Mn4Co6SiGe (Amm2)

Mn4Co6SiGe was derived from Mn2Co3Si (Cmmm) by replacing 50% of the Si by Ge in an ordered pattern.

We optimised the atoms and lattice with plane-wave r2SCAN in VASP, keeping the symmetry. For comparison we relaxed it with PBEsol (VASP) and the machine-learned potential SevenNet-l3i5.

Computing times, on virtual CPUs of a shared Intel Xeon server
Method | k-points | One run
r2SCAN (VASP) | 8×8×6 | not given
r2SCAN (GPAW) | 8×8×6 | 48 min on 8 CPUs
PBEsol (VASP) | 8×8×6 | not given
TASK (VASP) | 8×8×6 | not given
SevenNet-l3i5 | n/a | 1.3 s on 1 CPU
PBEsol+DMFT (w2dynamics) | 10×6×10 | not given
One run is the wall time to compute the 12-atom cell from scratch, at fixed geometry with those k-points, plus any analysis of its bands, orbitals and charges, which differs between methods. DMFT's k-points and times are for primitive cells, which can have fewer atoms, and one run covers its bands and all the iterations of its loop.

r2SCAN tends to overstate a metal's moments. The formation energy's elemental references include antiferromagnetic fcc Mn. The density of states is a broadened average over interpolated bands, and can be 20% or more from the value at the Fermi level itself. The spins were started parallel, and another order may lie lower.

The crystal is orthorhombic (Amm2). Its primitive cell in fractional coordinates:
a, b, c = 6.37, 6.37, 5.65 Å; α, β, γ = 90°, 90°, 143.36°
Ge 0.6601 0.3399 0.5
Si 0.3407 0.6593 0.5
Mn 0 0 0
Mn 0.999 0.001 0.5
Mn 0.6666 0.3334 0
Mn 0.3333 0.6667 0
Co 0.4978 0.5022 0.2512
Co 0.4978 0.5022 0.7488
Co 0.8316 0.1684 0.2604
Co 0.1707 0.8293 0.7417
Co 0.1707 0.8293 0.2583
Co 0.8316 0.1684 0.7396

Property | Method and value
Formation energy (eV/atom) | r2SCAN gives −0.289, PBEsol gives −0.210, SevenNet-l3i5 gives −0.180
Spin moment per atom (μB) | r2SCAN gives 1.54, PBEsol gives 1.50
Volume per atom (Å³) | r2SCAN gives 11.40, PBEsol gives 11.10, SevenNet-l3i5 gives 11.47
Density of states within 0.4 eV of E_F (states/eV per atom) | r2SCAN gives 0.62, PBEsol gives 0.58

It has no band gap in r2SCAN, and the states at the Fermi level are mainly Co d and Mn d. Dynamical mean-field theory (PBEsol+DMFT in w2dynamics; U = 7.3 eV and J = 0.88 eV on Co d; U = 6 eV and J = 0.76 eV on Mn d) describes the paramagnet at 600 K. Such results depend on U and J. The paramagnet is a bad metal, in which d electrons of Mn scatter too strongly to form quasiparticles, so it has no mass enhancement. It has unscreened d moments of up to 3.5 μB.

At 0 K, SevenNet-l3i5 finds it unstable, with imaginary vibration at the zone centre (down to 34i cm⁻¹). Its r2SCAN energy of mixing from Mn2Co3Si and Mn2Co3Ge in the Cmmm structure is +3 meV/atom.